Relaxed structures: In5AlAs4P2

In In5AlAs4P2, one In atom in 10 (site 2 of 3) was replaced by Si, Zn or Sn. All runs used one cell of 24 atoms, in which the atoms and the lattice relaxed.

Si substituting for In (site 2 of 3) in In5AlAs4P2 (Pmm2), 1 in 10, relaxed in r2SCAN (VASP):
24
Lattice="-4.1838 -0.0107 -5.9058 4.1838 -0.0107 -5.9058 0 -12.694 -0.0227" pbc="T T T"
In 0.022 -8.392 -11.765
In -0.009 -4.394 -11.798
As -0.007 -2.145 -10.421
As 0.155 -10.578 -10.248
P -0.005 -6.386 -10.169
In -2.092 -2.147 -8.856
In -2.092 -10.58 -8.82
Si 2.092 -10.587 -8.809
In 2.092 -2.073 -8.836
P 2.092 -12.481 -7.515
As 2.092 -8.524 -7.503
As -2.092 -8.329 -7.457
As -2.092 -4.389 -7.462
As 2.092 -4.413 -7.492
P -2.092 -0.021 -7.43
In -0.019 -12.65 -5.993
In -0.022 -8.382 -5.859
In 0.009 -4.384 -5.892
As 0.007 -2.134 -4.515
As -0.155 -10.568 -4.342
P 0.005 -6.375 -4.263
Al -2.092 -6.416 -3.014
Al 2.092 -6.347 -3.017
In 0.019 -12.64 -0.087

Si substituting for In (site 2 of 3) in In5AlAs4P2 (Pmm2), 1 in 10, relaxed in PBEsol (VASP):
24
Lattice="-4.1728 -0.0094 -5.888 4.1728 -0.0094 -5.888 0 -12.657 -0.02" pbc="T T T"
In -0.011 -4.381 -11.762
In 0.022 -8.367 -11.727
As -0.008 -2.138 -10.388
As 0.149 -10.546 -10.216
P -0.004 -6.365 -10.143
Si 2.086 -10.558 -8.778
In -2.086 -10.55 -8.784
In -2.086 -2.136 -8.826
In 2.086 -2.055 -8.812
P 2.086 -12.451 -7.481
As 2.086 -8.501 -7.473
As 2.086 -4.383 -7.474
As -2.086 -8.304 -7.432
As -2.086 -4.368 -7.435
P -2.086 -0.021 -7.405
In -0.018 -12.613 -5.972
In 0.011 -4.371 -5.874
In -0.022 -8.358 -5.839
As 0.008 -2.128 -4.5
As -0.149 -10.537 -4.328
P 0.004 -6.355 -4.255
Al -2.086 -6.397 -3.009
Al 2.086 -6.325 -3.016
In 0.018 -12.604 -0.084

Zn substituting for In (site 2 of 3) in In5AlAs4P2 (Pmm2), 1 in 10, relaxed in r2SCAN (VASP):
24
Lattice="-4.1625 0.0083 -5.9591 4.1625 0.0083 -5.9591 0 -12.5476 0.0176" pbc="T T T"
In -0.004 -4.305 -11.859
As 0.003 -2.071 -10.482
As 0.123 -10.408 -10.359
P -0.002 -6.281 -10.237
Zn 2.081 -10.471 -8.87
In -2.081 -2.067 -8.896
In 2.081 -2.027 -8.874
As 2.081 -8.349 -7.562
P -2.081 -12.512 -7.455
P 2.081 -12.412 -7.513
As -2.081 -8.227 -7.487
As -2.081 -4.309 -7.503
As 2.081 -4.314 -7.517
In 0.028 -12.464 -6.019
In 0.033 -8.29 -5.919
In 4.129 -8.29 -5.919
In 0.004 -4.314 -5.9
As -0.003 -2.08 -4.523
As -0.123 -10.416 -4.4
P 0.002 -6.289 -4.277
In 2.081 -10.444 -2.995
Al -2.081 -6.337 -3.005
Al 2.081 -6.292 -3.02
In -0.028 -12.473 -0.059

Zn substituting for In (site 2 of 3) in In5AlAs4P2 (Pmm2), 1 in 10, relaxed in PBEsol (VASP):
24
Lattice="-4.1502 0.0033 -5.9344 4.1502 0.0033 -5.9344 0 -12.5146 0.007" pbc="T T T"
In -0.004 -4.304 -11.813
As 0.005 -2.075 -10.443
As 0.133 -10.393 -10.321
P 0 -6.276 -10.205
In -2.075 -2.063 -8.861
Zn 2.075 -10.448 -8.832
In 2.075 -2.022 -8.836
P 2.075 -12.383 -7.494
As 2.075 -8.348 -7.535
As -2.075 -8.221 -7.46
As -2.075 -4.3 -7.476
As 2.075 -4.302 -7.489
P -2.075 -12.485 -7.436
In 0.027 -12.433 -6.006
In 0.034 -8.271 -5.897
In 4.116 -8.271 -5.897
In 0.004 -4.307 -5.879
As -0.005 -2.078 -4.509
As -0.133 -10.396 -4.386
P 0 -6.28 -4.27
In 2.075 -10.421 -2.997
Al -2.075 -6.323 -2.998
Al 2.075 -6.279 -3.018
In -0.027 -12.437 -0.072

Sn substituting for In (site 2 of 3) in In5AlAs4P2 (Pmm2), 1 in 10, relaxed in r2SCAN (VASP):
24
Lattice="-4.2054 -0.0064 -5.9658 4.2054 -0.0064 -5.9658 0 -12.8309 -0.0135" pbc="T T T"
In 0.021 -8.398 -11.885
In 0.003 -4.429 -11.898
As -0.006 -10.679 -10.515
As 0.004 -2.191 -10.491
P 0.005 -6.415 -10.247
In -2.103 -10.694 -8.904
Sn 2.103 -10.679 -8.896
In -2.103 -2.167 -8.932
In 2.103 -2.195 -8.916
As -2.103 -8.412 -7.535
As 2.103 -8.354 -7.499
As -2.103 -4.429 -7.526
As 2.103 -4.448 -7.512
P -2.103 -0.019 -7.506
P 2.103 -0.045 -7.507
In -0.012 -0.036 -6.035
In -0.021 -8.391 -5.919
In -0.003 -4.423 -5.932
As 0.006 -10.673 -4.549
As -0.004 -2.185 -4.525
P -0.005 -6.409 -4.281
Al -2.103 -6.388 -3.034
Al 2.103 -6.406 -3.03
In 0.012 -0.029 -0.069

Sn substituting for In (site 2 of 3) in In5AlAs4P2 (Pmm2), 1 in 10, relaxed in PBEsol (VASP):
24
Lattice="-4.197 -0.0062 -5.9482 4.197 -0.0062 -5.9482 0 -12.7785 -0.0131" pbc="T T T"
In 0.001 -4.414 -11.865
In 0.021 -8.365 -11.849
As -0.013 -10.635 -10.481
As 0.002 -2.184 -10.458
P 0.003 -6.39 -10.222
In -2.099 -10.652 -8.868
Sn 2.099 -10.639 -8.878
In -2.099 -2.153 -8.903
In 2.099 -2.173 -8.892
As -2.099 -8.38 -7.508
As 2.099 -8.34 -7.477
As -2.099 -4.404 -7.501
As 2.099 -4.42 -7.492
P -2.099 -0.02 -7.479
P 2.099 -0.033 -7.478
In -0.014 -0.035 -6.016
In -0.021 -8.359 -5.901
In -0.001 -4.408 -5.917
As 0.013 -10.629 -4.533
As -0.002 -2.178 -4.51
P -0.003 -6.383 -4.274
Al -2.099 -6.367 -3.034
Al 2.099 -6.378 -3.028
In 0.014 -0.029 -0.067
